Relaxed structures: MgIn2HfO6

A uniaxial stress strained MgIn2HfO6 along [11-20]. Positive strain is tensile. The atoms and the rest of the lattice relaxed, so that the only stress is the imposed one.

MgIn2HfO6 (R3), -1.5% uniaxial strain along [11-20], relaxed in HSE06:
10
Lattice="2.6483 -4.8267 -1.5739 -0.0034 -4.819 3.1182 -2.6551 -4.8304 -1.5738" pbc="T T T"
O 0.724 -8.161 -1.684
O -0.853 -5.778 -1.362
O 1.578 -5.769 -0.083
In -0.017 -11.379 -0.01
Hf -0.005 -7.233 -0.022
In 0.005 -4.19 -0.004
O -1.791 -8.176 0.173
O -0.725 -5.773 1.407
O 1.042 -8.164 1.464
Mg -0.007 -4.822 3.106

MgIn2HfO6 (R3), -1.5% uniaxial strain along [11-20], relaxed in PBEsol:
10
Lattice="2.6521 -4.8176 -1.5736 -0.0022 -4.811 3.1229 -2.6565 -4.82 -1.5735" pbc="T T T"
O 0.714 -8.152 -1.684
O -0.86 -5.769 -1.352
O 1.58 -5.761 -0.092
In -0.014 -11.341 -0.006
Hf -0.002 -7.226 -0.02
In 0.006 -4.175 -0.003
O -1.787 -8.164 0.186
O -0.711 -5.765 1.414
O 1.049 -8.155 1.46
Mg -0.006 -4.807 3.112

MgIn2HfO6 (R3), -1.5% uniaxial strain along [11-20], relaxed in r2SCAN:
10
Lattice="2.6519 -4.8218 -1.5742 -0.0028 -4.8153 3.1234 -2.6575 -4.8249 -1.5741" pbc="T T T"
O 0.718 -8.157 -1.684
O -0.86 -5.772 -1.357
O 1.582 -5.763 -0.089
In -0.016 -11.361 -0.007
Hf -0.003 -7.231 -0.02
In 0.005 -4.184 -0.003
O -1.789 -8.17 0.183
O -0.718 -5.767 1.416
O 1.047 -8.161 1.463
Mg -0.006 -4.815 3.112

MgIn2HfO6 (R3), -3% uniaxial strain along [11-20], relaxed in HSE06:
10
Lattice="2.6054 -4.8492 -1.5959 -0.006 -4.8318 3.1281 -2.6173 -4.8557 -1.5958" pbc="T T T"
O 0.706 -8.19 -1.712
O -0.847 -5.806 -1.381
O 1.566 -5.789 -0.098
In -0.033 -11.429 -0.023
Hf -0.007 -7.261 -0.047
In 0.01 -4.215 -0.01
O -1.774 -8.217 0.156
O -0.711 -5.797 1.399
O 1.018 -8.195 1.456
Mg -0.015 -4.831 3.102

MgIn2HfO6 (R3), -3% uniaxial strain along [11-20], relaxed in PBEsol:
10
Lattice="2.61 -4.8413 -1.5943 -0.004 -4.8258 3.134 -2.6177 -4.8454 -1.5941" pbc="T T T"
O 0.698 -8.184 -1.71
O -0.852 -5.798 -1.37
O 1.569 -5.782 -0.106
In -0.028 -11.394 -0.016
Hf -0.003 -7.254 -0.043
In 0.012 -4.201 -0.006
O -1.769 -8.207 0.172
O -0.696 -5.79 1.408
O 1.024 -8.188 1.453
Mg -0.012 -4.818 3.11

MgIn2HfO6 (R3), -3% uniaxial strain along [11-20], relaxed in r2SCAN:
10
Lattice="2.6095 -4.8458 -1.5944 -0.0048 -4.8306 3.1338 -2.619 -4.8509 -1.5943" pbc="T T T"
O 0.701 -8.189 -1.71
O -0.852 -5.801 -1.374
O 1.571 -5.786 -0.103
In -0.029 -11.414 -0.017
Hf -0.005 -7.261 -0.043
In 0.011 -4.21 -0.007
O -1.772 -8.213 0.168
O -0.703 -5.792 1.409
O 1.022 -8.194 1.456
Mg -0.013 -4.825 3.11

MgIn2HfO6 (R3), -4.5% uniaxial strain along [11-20], relaxed in HSE06:
10
Lattice="2.5632 -4.8737 -1.621 -0.008 -4.8443 3.138 -2.5787 -4.882 -1.6207" pbc="T T T"
O 0.69 -8.22 -1.742
O -0.837 -5.834 -1.404
Hf -0.008 -7.289 -0.075
O 1.555 -5.811 -0.114
In -0.047 -11.48 -0.039
In 0.016 -4.24 -0.016
O -1.756 -8.26 0.135
O 0.993 -8.227 1.445
O -0.696 -5.821 1.389
Mg -0.022 -4.84 3.097

MgIn2HfO6 (R3), -4.5% uniaxial strain along [11-20], relaxed in PBEsol:
10
Lattice="2.5686 -4.8664 -1.6174 -0.0052 -4.8403 3.1455 -2.5783 -4.8717 -1.6169" pbc="T T T"
O 0.681 -8.217 -1.739
O -0.841 -5.827 -1.39
Hf -0.003 -7.284 -0.069
O 1.561 -5.805 -0.12
In -0.04 -11.448 -0.029
In 0.019 -4.228 -0.011
O -1.751 -8.249 0.154
O 0.999 -8.222 1.446
O -0.679 -5.815 1.4
Mg -0.018 -4.829 3.107

MgIn2HfO6 (R3), -4.5% uniaxial strain along [11-20], relaxed in r2SCAN:
10
Lattice="2.5676 -4.8705 -1.6176 -0.0065 -4.8447 3.1448 -2.58 -4.8772 -1.6172" pbc="T T T"
O 0.684 -8.221 -1.739
O -0.842 -5.83 -1.395
Hf -0.005 -7.29 -0.069
O 1.561 -5.809 -0.117
In -0.043 -11.468 -0.03
In 0.018 -4.237 -0.012
O -1.754 -8.256 0.15
O 0.996 -8.228 1.448
O -0.687 -5.817 1.401
Mg -0.019 -4.836 3.106

MgIn2HfO6 (R3), -4.5% uniaxial strain along [11-20], other dimensions held, relaxed in HSE06:
10
Lattice="2.5709 -4.8063 -1.5543 0 -4.8063 3.1085 -2.5709 -4.8063 -1.5543" pbc="T T T"
O 0.694 -8.13 -1.671
O -0.841 -5.754 -1.332
O 1.563 -5.744 -0.085
In -0.018 -11.324 0.028
Hf 0.006 -7.205 -0.015
In 0.016 -4.182 0.008
O -1.745 -8.153 0.2
O -0.678 -5.749 1.421
Mg 2.564 -9.596 1.532
O 1.011 -8.146 1.469

MgIn2HfO6 (R3), -4.5% uniaxial strain along [11-20], other dimensions held, relaxed in PBEsol:
10
Lattice="2.5735 -4.7959 -1.5558 0 -4.7959 3.1116 -2.5735 -4.7959 -1.5558" pbc="T T T"
O 0.682 -8.12 -1.675
O -0.849 -5.744 -1.325
O 1.564 -5.734 -0.097
In -0.018 -11.283 0.027
Hf 0.007 -7.195 -0.016
In 0.016 -4.165 0.009
O -1.744 -8.139 0.211
O -0.666 -5.74 1.425
Mg 2.567 -9.57 1.535
O 1.015 -8.134 1.463

MgIn2HfO6 (R3), -4.5% uniaxial strain along [11-20], other dimensions held, relaxed in r2SCAN:
10
Lattice="2.5738 -4.8021 -1.556 0 -4.8021 3.112 -2.5738 -4.8021 -1.556" pbc="T T T"
O 0.687 -8.127 -1.674
O -0.848 -5.749 -1.33
O 1.566 -5.739 -0.094
In -0.018 -11.308 0.027
Hf 0.006 -7.203 -0.016
In 0.016 -4.176 0.008
O -1.745 -8.148 0.207
O -0.672 -5.744 1.427
Mg 2.567 -9.585 1.535
O 1.014 -8.142 1.466
